Relaxed structures: SiCO4

Biaxial strain was applied to SiCO4 in the (010) plane. Positive strain is tensile. Indices refer to the conventional cell of the ordered crystal (P21). The atoms and the rest of the lattice relaxed, so that the only stress is the imposed one.

SiCO4 (P21), relaxed in LDA (SIESTA):
{"group": "P2_1", "cell": {"a": 4.208, "b": 7.328, "c": 4.397, "beta": 118.43}, "sites": [["C", "2a", 0.2233, 0.436, 0.6906], ["O", "2a", 0.1223, 0.9239, 0.581], ["O", "2a", 0.2044, 0.4814, 0.9873], ["O", "2a", 0.3971, 0.2726, 0.7348], ["O", "2a", 0.4188, 0.5717, 0.6315], ["Si", "2a", 0.4544, 0.0643, 0.6659]]}

SiCO4 (P21), +0.8% biaxial strain in the (010) plane, relaxed in r2SCAN (VASP):
{"group": "P2_1", "cell": {"a": 4.392, "b": 7.44, "c": 4.517, "beta": 119.04}, "sites": [["C", "2a", 0.4453, 0.5633, 0.6788], ["O", "2a", 0.1829, 0.4386, 0.6091], ["O", "2a", 0.2618, 0.0136, 0.023], ["O", "2a", 0.3377, 0.7303, 0.7138], ["O", "2a", 0.4698, 0.0671, 0.5785], ["Si", "2a", 0.2298, 0.937, 0.6706]]}

SiCO4 (P21), +0.8% biaxial strain in the (010) plane, relaxed in PBEsol (ABINIT):
{"group": "P2_1", "cell": {"a": 4.408, "b": 7.466, "c": 4.519, "beta": 119.15}, "sites": [["C", "2a", 0.4415, 0.5632, 0.6792], ["O", "2a", 0.1804, 0.4392, 0.6109], ["O", "2a", 0.2661, 0.0142, 0.0227], ["O", "2a", 0.3346, 0.7297, 0.713], ["O", "2a", 0.4749, 0.0663, 0.5785], ["Si", "2a", 0.2328, 0.9374, 0.6692]]}

SiCO4 (P21), +0.8% biaxial strain in the (010) plane, relaxed in PBE (Quantum ESPRESSO):
{"group": "P2_1", "cell": {"a": 4.461, "b": 7.543, "c": 4.567, "beta": 119.18}, "sites": [["C", "2a", 0.4367, 0.5631, 0.6789], ["O", "2a", 0.1742, 0.4409, 0.6095], ["O", "2a", 0.2736, 0.0136, 0.0228], ["O", "2a", 0.3336, 0.7301, 0.7121], ["O", "2a", 0.4785, 0.0647, 0.5772], ["Si", "2a", 0.2371, 0.9376, 0.669]]}

SiCO4 (P21), +0.8% biaxial strain in the (010) plane, relaxed in LDA (SIESTA):
{"group": "P2_1", "cell": {"a": 4.241, "b": 7.31, "c": 4.432, "beta": 118.42}, "sites": [["C", "2a", 0.2245, 0.4364, 0.6903], ["O", "2a", 0.1204, 0.9242, 0.5771], ["O", "2a", 0.2095, 0.4822, 0.9867], ["O", "2a", 0.3958, 0.2723, 0.7339], ["O", "2a", 0.4171, 0.5715, 0.6273], ["Si", "2a", 0.4532, 0.0635, 0.6656]]}

SiCO4 (P21), +1.6% biaxial strain in the (010) plane, relaxed in r2SCAN (VASP):
{"group": "P2_1", "cell": {"a": 4.427, "b": 7.429, "c": 4.553, "beta": 119.04}, "sites": [["C", "2a", 0.443, 0.563, 0.6779], ["O", "2a", 0.1795, 0.4393, 0.6037], ["O", "2a", 0.269, 0.0127, 0.0239], ["O", "2a", 0.3372, 0.7305, 0.7118], ["O", "2a", 0.4679, 0.0667, 0.5746], ["Si", "2a", 0.2314, 0.9378, 0.6708]]}

SiCO4 (P21), +1.6% biaxial strain in the (010) plane, relaxed in PBEsol (ABINIT):
{"group": "P2_1", "cell": {"a": 4.443, "b": 7.457, "c": 4.555, "beta": 119.15}, "sites": [["C", "2a", 0.4392, 0.563, 0.6784], ["O", "2a", 0.1771, 0.4399, 0.6056], ["O", "2a", 0.2733, 0.0134, 0.0235], ["O", "2a", 0.3339, 0.73, 0.7108], ["O", "2a", 0.4728, 0.0657, 0.5743], ["Si", "2a", 0.2343, 0.9381, 0.6692]]}

SiCO4 (P21), +1.6% biaxial strain in the (010) plane, relaxed in PBE (Quantum ESPRESSO):
{"group": "P2_1", "cell": {"a": 4.497, "b": 7.532, "c": 4.603, "beta": 119.18}, "sites": [["C", "2a", 0.4345, 0.5629, 0.6779], ["O", "2a", 0.1709, 0.4416, 0.604], ["O", "2a", 0.2807, 0.0127, 0.0238], ["O", "2a", 0.3332, 0.7303, 0.7099], ["O", "2a", 0.4764, 0.0642, 0.5734], ["Si", "2a", 0.2387, 0.9384, 0.6692]]}

SiCO4 (P21), +1.6% biaxial strain in the (010) plane, relaxed in LDA (SIESTA):
{"group": "P2_1", "cell": {"a": 4.275, "b": 7.294, "c": 4.467, "beta": 118.42}, "sites": [["C", "2a", 0.2254, 0.4368, 0.6895], ["O", "2a", 0.1188, 0.9244, 0.5737], ["O", "2a", 0.2144, 0.4832, 0.9856], ["O", "2a", 0.3941, 0.272, 0.7329], ["O", "2a", 0.4153, 0.5711, 0.6225], ["Si", "2a", 0.4522, 0.0626, 0.6657]]}

SiCO4 (P21), +2.4% biaxial strain in the (010) plane, relaxed in r2SCAN (VASP):
{"group": "P2_1", "cell": {"a": 4.461, "b": 7.421, "c": 4.589, "beta": 119.04}, "sites": [["C", "2a", 0.4405, 0.5628, 0.6769], ["O", "2a", 0.1761, 0.44, 0.5983], ["O", "2a", 0.2764, 0.0119, 0.0249], ["O", "2a", 0.3366, 0.7307, 0.7097], ["O", "2a", 0.4659, 0.0662, 0.5707], ["Si", "2a", 0.2332, 0.9385, 0.671]]}

SiCO4 (P21), +2.4% biaxial strain in the (010) plane, relaxed in PBEsol (ABINIT):
{"group": "P2_1", "cell": {"a": 4.478, "b": 7.45, "c": 4.591, "beta": 119.15}, "sites": [["C", "2a", 0.4367, 0.5627, 0.6775], ["O", "2a", 0.1737, 0.4406, 0.6001], ["O", "2a", 0.2808, 0.0126, 0.0244], ["O", "2a", 0.3332, 0.7302, 0.7084], ["O", "2a", 0.4708, 0.0651, 0.5702], ["Si", "2a", 0.2361, 0.9388, 0.6694]]}

SiCO4 (P21), +2.4% biaxial strain in the (010) plane, relaxed in PBE (Quantum ESPRESSO):
{"group": "P2_1", "cell": {"a": 4.532, "b": 7.524, "c": 4.639, "beta": 119.18}, "sites": [["C", "2a", 0.432, 0.5627, 0.6769], ["O", "2a", 0.1675, 0.4423, 0.5984], ["O", "2a", 0.2881, 0.0117, 0.0249], ["O", "2a", 0.3326, 0.7305, 0.7076], ["O", "2a", 0.4745, 0.0637, 0.5695], ["Si", "2a", 0.2406, 0.9391, 0.6695]]}

SiCO4 (P21), +2.4% biaxial strain in the (010) plane, relaxed in LDA (SIESTA):
{"group": "P2_1", "cell": {"a": 4.309, "b": 7.28, "c": 4.502, "beta": 118.42}, "sites": [["C", "2a", 0.2264, 0.4371, 0.6885], ["O", "2a", 0.1173, 0.9246, 0.5704], ["O", "2a", 0.2195, 0.4842, 0.9843], ["O", "2a", 0.3924, 0.2717, 0.7314], ["O", "2a", 0.4132, 0.5706, 0.6174], ["Si", "2a", 0.4512, 0.0617, 0.666]]}

SiCO4 (P21), +2.4% biaxial strain in the (010) plane, other dimensions held, relaxed in r2SCAN (VASP):
{"group": "P2_1", "cell": {"a": 4.461, "b": 7.451, "c": 4.589, "beta": 119.04}, "sites": [["C", "2a", 0.4388, 0.5628, 0.677], ["O", "2a", 0.174, 0.441, 0.5992], ["O", "2a", 0.2785, 0.0119, 0.0246], ["O", "2a", 0.3362, 0.7308, 0.7091], ["O", "2a", 0.4682, 0.0652, 0.571], ["Si", "2a", 0.235, 0.9382, 0.671]]}

SiCO4 (P21), +2.4% biaxial strain in the (010) plane, other dimensions held, relaxed in PBEsol (ABINIT):
{"group": "P2_1", "cell": {"a": 4.478, "b": 7.477, "c": 4.591, "beta": 119.15}, "sites": [["C", "2a", 0.435, 0.5628, 0.6774], ["O", "2a", 0.1715, 0.4416, 0.6007], ["O", "2a", 0.2828, 0.0125, 0.0245], ["O", "2a", 0.3331, 0.7303, 0.708], ["O", "2a", 0.4731, 0.0643, 0.5708], ["Si", "2a", 0.238, 0.9386, 0.6697]]}

SiCO4 (P21), +2.4% biaxial strain in the (010) plane, other dimensions held, relaxed in PBE (Quantum ESPRESSO):
{"group": "P2_1", "cell": {"a": 4.532, "b": 7.554, "c": 4.639, "beta": 119.18}, "sites": [["C", "2a", 0.4302, 0.5627, 0.677], ["O", "2a", 0.1652, 0.4433, 0.5995], ["O", "2a", 0.2902, 0.0119, 0.0246], ["O", "2a", 0.3322, 0.7306, 0.7071], ["O", "2a", 0.4769, 0.0627, 0.5698], ["Si", "2a", 0.2424, 0.9388, 0.6695]]}

SiCO4 (P21), +2.4% biaxial strain in the (010) plane, other dimensions held, relaxed in LDA (SIESTA):
{"group": "P2_1", "cell": {"a": 4.309, "b": 7.328, "c": 4.502, "beta": 118.42}, "sites": [["C", "2a", 0.2286, 0.437, 0.6882], ["O", "2a", 0.1151, 0.9258, 0.571], ["O", "2a", 0.2226, 0.4842, 0.9842], ["O", "2a", 0.3919, 0.2716, 0.7301], ["O", "2a", 0.4169, 0.5692, 0.618], ["Si", "2a", 0.4488, 0.0622, 0.6664]]}
